Relaxed structures: Sc3Cd2InO8

One point defect at a time was put into Sc3Cd2InO8: O vacancy (site 8 of 8); Li interstitial. The perfect cell has 28 atoms. Its lattice was held, and the atoms relaxed.

Sc3Cd2InO8 (Cm), relaxed in PBEsol (our DFT code):
{"group": "Cm", "cell": {"a": 18.425, "b": 3.421, "c": 5.975, "beta": 95.92}, "sites": [["Cd", "2a", 0.3362, 0, 0.1126], ["Cd", "2a", 0.3398, 0.5, 0.6094], ["In", "2a", 0.007, 0, 0.003], ["O", "2a", 0.0607, 0, 0.3572], ["O", "2a", 0.0609, 0.5, 0.8523], ["O", "2a", 0.1683, 0.5, 0.5578], ["O", "2a", 0.1736, 0, 0.0594], ["O", "2a", 0.2879, 0, 0.4311], ["O", "2a", 0.2892, 0.5, 0.9234], ["O", "2a", 0.4538, 0, 0.1607], ["O", "2a", 0.4566, 0.5, 0.6427], ["Sc", "2a", 0.0144, 0.5, 0.5058], ["Sc", "2a", 0.1754, 0, 0.3921], ["Sc", "2a", 0.1762, 0.5, 0.8926]]}

Sc3Cd2InO8 (started in Cm), relaxed in LDA (SIESTA):
28
Lattice="0 6.7997 0 0.6379 3.3999 -5.9067 -9.0888 -1.6999 -0.0457" pbc="T T T"
In -8.343 5.1 -5.929
In -8.343 8.5 -5.929
O -5.314 5.099 -5.582
O -5.314 8.498 -5.582
Cd -2.435 5.1 -5.262
Cd -2.435 8.5 -5.262
O -0.314 5.1 -4.938
O -0.314 8.5 -4.938
O -7.572 1.7 -3.846
O -7.572 5.1 -3.846
Sc -5.516 1.699 -3.62
Sc -5.516 5.099 -3.62
O -3.494 1.7 -3.371
O -3.494 5.1 -3.371
Sc -8.483 3.401 -2.958
Sc -8.483 6.8 -2.958
O -5.791 3.399 -2.647
O -5.791 6.799 -2.647
Cd -2.645 3.4 -2.335
Cd -2.645 6.8 -2.335
O -0.535 3.401 -2.118
O -0.535 6.8 -2.118
O -7.886 0 -0.902
O -7.886 3.4 -0.902
Sc -5.82 -0.001 -0.664
Sc -5.82 3.399 -0.664
O -3.777 0 -0.492
O -3.777 3.4 -0.492

A neutral O vacancy (site 8 of 8) in Sc3Cd2InO8 (Cm), 28-atom cell, relaxed in r2SCAN (our DFT code):
27
Lattice="0 6.8685 0 0.65 3.4342 -5.955 -9.2512 -1.7171 -0.0451" pbc="T T T"
In -8.534 1.74 -5.968
In -8.523 5.12 -5.97
O -5.33 5.193 -5.644
O -5.333 8.542 -5.643
Cd -2.561 5.408 -5.465
Cd -2.502 8.358 -5.443
O -0.353 5.14 -5.003
O -0.29 8.589 -4.99
O -7.655 1.746 -3.858
O -7.656 5.118 -3.866
Sc -5.539 1.722 -3.636
Sc -5.549 5.146 -3.636
O -3.476 1.766 -3.443
O -3.475 5.112 -3.438
Sc -8.822 3.414 -3.058
Sc -8.719 6.879 -3.002
O -5.662 3.435 -2.583
O -5.729 6.869 -2.646
Cd -2.749 6.877 -2.342
Cd -2.85 3.436 -2.085
O -0.587 3.41 -2.143
O -0.58 6.886 -2.133
O -7.991 -0.005 -0.884
O -8.113 3.432 -0.942
Sc -5.858 -0.003 -0.656
Sc -6.19 3.435 -0.694
O -3.793 0.001 -0.4

A neutral O vacancy (site 8 of 8) in Sc3Cd2InO8 (Cm), 28-atom cell, relaxed in PBEsol (our DFT code):
27
Lattice="0 6.8419 0 0.646 3.4209 -5.9397 -9.2122 -1.7105 -0.0469" pbc="T T T"
In -8.504 1.733 -5.956
In -8.493 5.1 -5.958
O -5.314 5.17 -5.628
O -5.316 8.511 -5.627
Cd -2.552 5.392 -5.456
Cd -2.491 8.321 -5.434
O -0.36 5.121 -4.984
O -0.292 8.555 -4.972
O -7.625 5.098 -3.85
O -7.624 1.74 -3.843
Sc -5.519 1.715 -3.627
Sc -5.529 5.127 -3.627
O -3.46 1.761 -3.438
O -3.46 5.092 -3.432
Sc -8.784 3.401 -3.051
Sc -8.67 6.851 -2.993
O -5.642 3.421 -2.577
O -5.719 6.842 -2.64
Cd -2.73 6.851 -2.341
Cd -2.833 3.423 -2.078
O -0.583 3.396 -2.143
O -0.573 6.859 -2.135
O -7.956 -0.005 -0.886
O -8.076 3.419 -0.947
Sc -5.831 -0.004 -0.655
Sc -6.158 3.421 -0.691
O -3.773 0 -0.403

A neutral O vacancy (site 8 of 8) in Sc3Cd2InO8 (Cm), 28-atom cell, relaxed in LDA (SIESTA):
27
Lattice="0 6.7997 0 0.6379 3.3999 -5.9067 -9.0888 -1.6999 -0.0457" pbc="T T T"
In -8.405 1.721 -5.92
In -8.381 5.069 -5.922
O -5.227 5.138 -5.596
O -5.225 8.458 -5.593
Cd -2.539 5.371 -5.437
Cd -2.476 8.261 -5.411
O -0.372 5.094 -4.949
O -0.296 8.496 -4.93
O -7.523 1.734 -3.818
O -7.52 5.06 -3.822
Sc -5.445 1.705 -3.607
Sc -5.45 5.093 -3.606
O -3.409 1.759 -3.422
O -3.405 5.056 -3.415
Sc -8.68 3.381 -3.029
Sc -8.544 6.807 -2.971
O -5.545 3.399 -2.558
O -5.65 6.8 -2.628
Cd -2.703 6.813 -2.34
Cd -2.808 3.402 -2.058
O -0.576 3.373 -2.13
O -0.56 6.818 -2.127
O -7.845 -0.009 -0.881
O -7.965 3.4 -0.948
Sc -5.749 -0.004 -0.653
Sc -6.058 3.401 -0.685
O -3.712 0.001 -0.405

A neutral Li interstitial in Sc3Cd2InO8 (Cm), 28-atom cell, relaxed in r2SCAN (our DFT code):
29
Lattice="0 6.8685 0 0.65 3.4342 -5.955 -9.2512 -1.7171 -0.0451" pbc="T T T"
O -5.361 5.2 -5.655
O -5.475 8.651 -5.671
Cd -2.508 5.233 -5.354
Cd -2.497 8.621 -5.33
O -0.32 5.115 -4.993
O -0.313 8.745 -4.997
Li -0.72 3.491 -4.084
O -7.661 5.209 -3.998
O -7.712 1.782 -3.931
Sc -5.619 1.777 -3.683
Sc -5.558 5.21 -3.687
O -3.609 1.757 -3.408
O -3.554 5.221 -3.396
Sc -8.453 3.563 -2.976
Sc -8.431 6.868 -2.965
O -5.991 3.505 -2.708
O -6.007 6.917 -2.72
Cd -2.582 6.937 -2.384
Cd -2.746 3.475 -2.311
O -0.548 3.489 -2.235
O -0.408 6.934 -2.182
O -7.998 0.118 -0.904
O -8.021 3.436 -0.908
Sc -5.873 0.063 -0.702
Sc -5.94 3.484 -0.69
O -3.839 0.045 -0.564
O -3.92 3.509 -0.509
In -9.22 1.773 -0.069
In -8.995 5.219 -0.125

A neutral Li interstitial in Sc3Cd2InO8 (Cm), 28-atom cell, relaxed in PBEsol (our DFT code):
29
Lattice="0 6.8419 0 0.646 3.4209 -5.9397 -9.2122 -1.7105 -0.0469" pbc="T T T"
O -5.452 8.617 -5.656
O -5.345 5.18 -5.642
Cd -2.496 5.21 -5.338
Cd -2.488 8.592 -5.315
O -0.321 5.102 -4.977
O -0.315 8.704 -4.981
Li -0.734 3.478 -4.071
O -7.625 5.19 -3.985
O -7.684 1.775 -3.919
Sc -5.6 1.771 -3.677
Sc -5.536 5.19 -3.679
O -3.595 1.75 -3.397
O -3.537 5.2 -3.385
Sc -8.402 3.55 -2.968
Sc -8.384 6.84 -2.957
O -5.978 3.491 -2.703
O -5.99 6.891 -2.715
Cd -2.563 6.911 -2.382
Cd -2.729 3.461 -2.303
O -0.543 3.475 -2.226
O -0.404 6.908 -2.19
O -7.96 0.118 -0.906
O -7.985 3.423 -0.911
Sc -5.848 0.062 -0.702
Sc -5.915 3.471 -0.689
O -3.817 0.046 -0.57
O -3.898 3.494 -0.506
In -9.192 1.766 -0.072
In -8.97 5.199 -0.133

A neutral Li interstitial in Sc3Cd2InO8 (Cm), 28-atom cell, relaxed in LDA (SIESTA):
29
Lattice="0 6.7997 0 0.6379 3.3999 -5.9067 -9.0888 -1.6999 -0.0457" pbc="T T T"
O -5.254 5.146 -5.607
O -5.38 8.566 -5.627
Cd -2.476 5.17 -5.313
Cd -2.465 8.547 -5.286
O -0.32 5.07 -4.925
O -0.311 8.653 -4.925
Li -0.744 3.459 -4.047
O -7.518 5.157 -3.966
O -7.579 1.766 -3.897
Sc -5.525 1.762 -3.658
Sc -5.462 5.158 -3.658
O -3.54 1.742 -3.374
O -3.48 5.161 -3.363
Sc -8.29 3.524 -2.952
Sc -8.274 6.803 -2.945
O -5.907 3.469 -2.686
O -5.918 6.85 -2.704
Cd -2.521 6.866 -2.388
Cd -2.69 3.437 -2.284
O -0.521 3.454 -2.223
O -0.386 6.866 -2.185
O -7.85 0.126 -0.902
O -7.881 3.393 -0.904
Sc -5.77 0.063 -0.703
Sc -5.839 3.448 -0.684
O -3.755 0.043 -0.585
O -3.841 3.476 -0.498
In -9.086 1.754 -0.065
In -8.849 5.169 -0.128
